Relaxed structures: Se

The amount of Ag in Se was varied, by putting it in place of one Se atom in cells of 27, 18 and 9 atoms. In each cell the atoms and the lattice relaxed.

Se (P3121), relaxed in vdW-DF2 (VASP):
{"group": "P3_121", "cell": {"a": 4.514, "c": 5.235}, "sites": [["Se", "3a", 0, 0.2264, "2/3"]]}

Se (P3121), relaxed in r2SCAN+D3(BJ)-ATM (our DFT code):
{"group": "P3_121", "cell": {"a": 4.355, "c": 5.016}, "sites": [["Se", "3a", 0, 0.2248, "2/3"]]}

Ag substituting for Se in Se (P3121), 3.7% Ag, relaxed in r2SCAN+D3(BJ) (our DFT code):
27
Lattice="0 7.5012 5.0736 -6.2782 3.6946 -4.9965 -6.2782 -3.6946 4.9965" pbc="T T T"
Se -6.67 4.58 -1.679
Se -2.629 2.835 0.016
Se -6.735 2.96 -0.011
Se -4.751 6.588 0.031
Se -10.978 2.827 0.059
Se -6.67 10.336 0.108
Ag -11.117 0.012 1.674
Se -7.35 0.012 1.674
Se -3.154 0.012 1.674
Se -9.533 3.754 1.715
Se -5.289 3.759 1.735
Se -1.193 3.753 1.693
Se -7.471 7.468 1.732
Se -3.255 7.466 1.71
Se -8.94 0.814 3.289
Se -4.669 0.819 3.357
Se -11.029 4.633 3.395
Se -6.79 4.614 3.387
Se -2.627 4.617 3.385
Se -8.907 8.385 3.41
Se -4.7 8.393 3.366
Se -6.79 2.912 5.035
Se -2.627 2.909 5.036
Se -8.94 6.713 5.132
Se -4.669 6.707 5.065
Se -5.289 3.767 6.686
Se -6.735 4.567 8.433

Ag substituting for Se in Se (P3121), 3.7% Ag, relaxed in rVV10 (our DFT code):
27
Lattice="0 7.3798 5.1961 -6.2296 3.6501 -5.1398 -6.2296 -3.6501 5.1398" pbc="T T T"
Se -6.68 4.559 -1.718
Se -6.73 2.848 -0.023
Se -2.621 2.76 0.001
Se -4.737 6.441 0.006
Se -6.68 10.139 0.073
Ag -11.064 0.009 1.72
Se -7.21 0.009 1.72
Se -3.054 0.009 1.72
Se -9.399 3.709 1.746
Se -1.117 3.686 1.734
Se -3.169 7.339 1.75
Se -5.207 3.689 1.758
Se -7.347 7.361 1.761
Se -8.867 0.853 3.371
Se -4.649 0.881 3.433
Se -10.967 4.607 3.489
Se -6.762 4.579 3.469
Se -2.641 4.574 3.462
Se -8.851 8.287 3.494
Se -4.681 8.266 3.456
Se -4.681 -0.868 5.179
Se -6.762 2.818 5.166
Se -2.641 2.823 5.173
Se -4.649 6.517 5.202
Se -8.867 6.545 5.264
Se -5.207 3.709 6.877
Se -6.73 4.549 8.658

Ag substituting for Se in Se (P3121), 3.7% Ag, relaxed in vdW-DF2 (VASP):
27
Lattice="0 7.8747 5.2715 -6.6031 3.8949 -5.2155 -6.6031 -3.8949 5.2155" pbc="T T T"
Ag -5.136 3.904 -3.471
Se -7.043 4.809 -1.741
Se -2.752 2.994 0.01
Se -7.091 3.107 -0.025
Se -4.983 6.937 0.014
Se -7.043 10.875 0.071
Se -7.754 0.009 1.745
Se -3.32 0.009 1.745
Se -10.023 3.95 1.77
Se -5.571 3.95 1.796
Se -1.241 3.935 1.751
Se -3.42 7.839 1.776
Se -7.844 7.853 1.795
Se -9.399 0.851 3.433
Se -4.902 0.89 3.481
Se -7.14 4.831 3.517
Se -2.752 4.83 3.515
Se -11.586 4.852 3.531
Se -9.355 8.794 3.536
Se -4.933 8.759 3.516
Se -4.933 -0.865 5.245
Se -7.14 3.063 5.244
Se -2.752 3.064 5.246
Se -9.399 7.043 5.328
Se -4.902 7.004 5.28
Se -5.571 3.944 6.965
Se -7.091 4.786 8.786

Ag substituting for Se in Se (P3121), 3.7% Ag, relaxed in r2SCAN+D3(BJ)-ATM (our DFT code):
27
Lattice="0 7.5546 5.0703 -6.3172 3.72 -4.992 -6.3172 -3.72 4.992" pbc="T T T"
Se -6.702 4.606 -1.681
Se -2.644 2.86 0.018
Se -6.77 2.989 -0.012
Se -4.775 6.642 0.034
Se -11.043 2.85 0.059
Se -6.702 10.414 0.112
Ag -11.183 0.013 1.673
Se -7.411 0.013 1.673
Se -3.186 0.013 1.673
Se -9.599 3.778 1.714
Se -5.326 3.788 1.736
Se -1.208 3.781 1.691
Se -7.525 7.519 1.732
Se -3.282 7.522 1.71
Se -8.999 0.812 3.288
Se -4.699 0.818 3.355
Se -6.83 4.641 3.384
Se -2.638 4.645 3.384
Se -11.093 4.658 3.39
Se -8.961 8.44 3.406
Se -4.726 8.45 3.365
Se -6.83 2.939 5.032
Se -2.638 2.935 5.032
Se -8.999 6.768 5.128
Se -4.699 6.762 5.061
Se -5.326 3.793 6.68
Se -6.77 4.591 8.427

Ag substituting for Se in Se (P3121), 3.7% Ag, relaxed in HSE06+D3(BJ) (our DFT code):
27
Lattice="0 7.2456 5.004 -6.1202 3.5826 -4.9486 -6.1202 -3.5826 4.9486" pbc="T T T"
Se -6.556 4.473 -1.653
Se -10.713 2.738 0.046
Se -2.568 2.723 0
Se -6.603 2.831 -0.011
Se -4.647 6.338 0.01
Se -6.556 9.956 0.072
Ag -10.854 0.009 1.656
Se -7.115 0.009 1.656
Se -3.018 0.009 1.656
Se -9.264 3.646 1.692
Se -5.137 3.624 1.695
Se -1.132 3.619 1.671
Se -7.253 7.228 1.695
Se -3.144 7.2 1.675
Se -8.692 0.82 3.256
Se -4.549 0.826 3.31
Se -6.624 4.482 3.341
Se -2.584 4.478 3.336
Se -4.593 8.108 3.321
Se -10.767 4.508 3.357
Se -8.688 8.123 3.367
Se -6.624 2.782 4.975
Se -2.584 2.785 4.98
Se -4.549 6.437 5.005
Se -8.692 6.444 5.06
Se -5.137 3.64 6.62
Se -6.603 4.432 8.326

Ag substituting for Se in Se (P3121), 5.56% Ag, relaxed in r2SCAN+D3(BJ) (our DFT code):
18
Lattice="0 7.4674 0.0852 -6.268 -3.7337 -0.0426 0 0.1238 10.0105" pbc="T T T"
Se -4.662 -0.888 0.046
Se -2.659 2.957 0.092
Se -0.412 6.621 0.143
Se -3.135 0.021 1.668
Ag -4.819 3.754 1.711
Se -1.073 3.754 1.711
Se -4.662 0.929 3.291
Se -0.412 0.888 3.279
Se -2.659 4.552 3.33
Se -4.749 -0.781 4.964
Se -2.664 2.882 5.047
Se -0.496 6.757 5.039
Se -3.303 0.083 6.674
Se -5.292 3.816 6.716
Se -1.241 3.816 6.716
Se -4.749 0.947 8.384
Se -0.496 0.876 8.393
Se -2.664 4.751 8.385

Ag substituting for Se in Se (P3121), 5.56% Ag, relaxed in rVV10 (our DFT code):
18
Lattice="0 7.3454 0.0553 -6.1981 -3.6727 -0.0277 0 0.0785 10.2976" pbc="T T T"
Se -4.634 -0.88 0.023
Se -2.633 2.84 0.089
Se -0.457 6.451 0.081
Se -3.023 0.013 1.716
Ag -4.803 3.686 1.744
Se -0.971 3.686 1.744
Se -4.634 0.906 3.41
Se -0.457 0.92 3.407
Se -2.633 4.532 3.399
Se -4.712 -0.869 5.125
Se -0.534 6.551 5.146
Se -2.658 2.797 5.169
Se -3.177 0.052 6.865
Se -5.198 3.725 6.893
Se -1.156 3.725 6.893
Se -0.534 0.899 8.639
Se -4.712 0.974 8.606
Se -2.658 4.653 8.617

Ag substituting for Se in Se (P3121), 5.56% Ag, relaxed in vdW-DF2 (VASP):
18
Lattice="0 7.8742 0.0721 -6.5844 -3.9371 -0.036 0 0.108 10.4451" pbc="T T T"
Se -4.895 -0.894 0.025
Se -2.784 3.118 0.083
Se -0.462 7.001 0.111
Se -3.306 0.018 1.741
Ag -5.106 3.955 1.777
Se -1.137 3.955 1.777
Se -0.462 0.909 3.442
Se -4.895 0.93 3.457
Se -2.784 4.792 3.47
Se -4.966 -0.844 5.195
Se -0.527 7.116 5.247
Se -2.782 3.052 5.263
Se -3.447 0.072 6.963
Se -5.564 4.009 6.999
Se -1.285 4.009 6.999
Se -4.966 0.988 8.732
Se -2.782 4.966 8.736
Se -0.527 0.902 8.752

Ag substituting for Se in Se (P3121), 5.56% Ag, relaxed in r2SCAN+D3(BJ)-ATM (our DFT code):
18
Lattice="0 7.5171 0.0878 -6.2986 -3.7586 -0.0439 0 0.1282 10.0074" pbc="T T T"
Se -4.683 -0.889 0.046
Se -2.675 2.984 0.093
Se -0.408 6.67 0.147
Se -3.16 0.021 1.668
Ag -4.843 3.78 1.712
Se -1.091 3.78 1.712
Se -4.683 0.932 3.29
Se -0.408 0.89 3.277
Se -2.675 4.576 3.33
Se -4.769 -0.776 4.963
Se -2.674 2.906 5.047
Se -0.491 6.811 5.04
Se -3.323 0.085 6.672
Se -5.317 3.844 6.715
Se -1.254 3.844 6.715
Se -4.769 0.947 8.38
Se -0.491 0.877 8.391
Se -2.674 4.782 8.384

Ag substituting for Se in Se (P3121), 5.56% Ag, relaxed in HSE06+D3(BJ) (our DFT code):
18
Lattice="0 7.1885 0.0502 -6.1048 -3.5942 -0.0251 0 0.0735 9.9065" pbc="T T T"
Se -4.552 -0.858 0.034
Se -2.577 2.798 0.072
Se -0.438 6.315 0.082
Se -3.011 0.012 1.651
Ag -4.712 3.606 1.676
Se -1.002 3.606 1.676
Se -4.552 0.882 3.268
Se -0.438 0.898 3.271
Se -2.577 4.415 3.281
Se -4.631 -0.821 4.923
Se -2.608 2.744 4.972
Se -0.515 6.446 4.957
Se -3.161 0.049 6.604
Se -5.142 3.643 6.629
Se -1.168 3.643 6.629
Se -0.515 0.841 8.302
Se -4.631 0.919 8.285
Se -2.608 4.543 8.287

Ag substituting for Se in Se (P3121), 11.1% Ag, relaxed in r2SCAN+D3(BJ) (our DFT code):
9
Lattice="1.9725 -3.8554 -5.0942 -3.9628 -0.1518 -4.994 2.0227 3.6309 -4.9219" pbc="T T T"
Ag 1.308 -0.307 -13.319
Se -0.51 0.576 -11.648
Se -0.487 -1.089 -10.013
Se 1.012 -0.173 -8.299
Se 1.386 -3.177 -6.796
Se -0.559 0.746 -6.706
Se -0.586 -0.923 -4.982
Se 1.513 2.762 -4.899
Se 1.047 -0.144 -3.395

Ag substituting for Se in Se (P3121), 11.1% Ag, relaxed in rVV10 (our DFT code):
9
Lattice="1.9942 -3.8202 -5.1612 -4.0011 -0.1024 -5.0939 2.0066 3.6327 -5.0281" pbc="T T T"
Ag 1.287 -0.243 -13.574
Se -0.573 0.694 -11.881
Se -0.547 -1.052 -10.209
Se 1.106 -0.135 -8.47
Se 1.383 -3.06 -6.881
Se -0.597 0.777 -6.812
Se -0.616 -0.952 -5.059
Se 1.437 2.734 -5.011
Se 1.119 -0.11 -3.425

Ag substituting for Se in Se (P3121), 11.1% Ag, relaxed in vdW-DF2 (VASP):
9
Lattice="2.1028 -4.0406 -5.2918 -4.2109 -0.1188 -5.2128 2.1513 3.879 -5.1706" pbc="T T T"
Ag 1.389 -0.211 -13.908
Se -0.529 0.702 -12.166
Se -0.508 -1.035 -10.485
Se 1.051 -0.131 -8.664
Se 1.49 -3.316 -7.058
Se -0.576 0.785 -6.989
Se -0.607 -0.943 -5.191
Se 1.626 2.988 -5.153
Se 1.09 -0.123 -3.548

Ag substituting for Se in Se (P3121), 11.1% Ag, relaxed in r2SCAN+D3(BJ)-ATM (our DFT code):
9
Lattice="1.9816 -3.8861 -5.0982 -3.9828 -0.1482 -5.0021 2.0232 3.655 -4.9256" pbc="T T T"
Ag 1.307 -0.315 -13.336
Se -0.509 0.569 -11.665
Se -0.49 -1.086 -10.023
Se 0.998 -0.175 -8.304
Se 1.392 -3.213 -6.803
Se -0.564 0.748 -6.711
Se -0.593 -0.92 -4.986
Se 1.514 2.788 -4.903
Se 1.038 -0.145 -3.397

Ag substituting for Se in Se (P3121), 11.1% Ag, relaxed in HSE06+D3(BJ) (our DFT code):
9
Lattice="1.9405 -3.7204 -5.0156 -3.9151 -0.1191 -4.9441 1.9616 3.5126 -4.8637" pbc="T T T"
Ag 1.237 -0.266 -13.168
Se -0.553 0.642 -11.487
Se -0.511 -1.036 -9.877
Se 1.01 -0.158 -8.21
Se 1.354 -3.021 -6.691
Se -0.572 0.74 -6.625
Se -0.575 -0.92 -4.93
Se 1.428 2.626 -4.857
Se 1.032 -0.123 -3.328
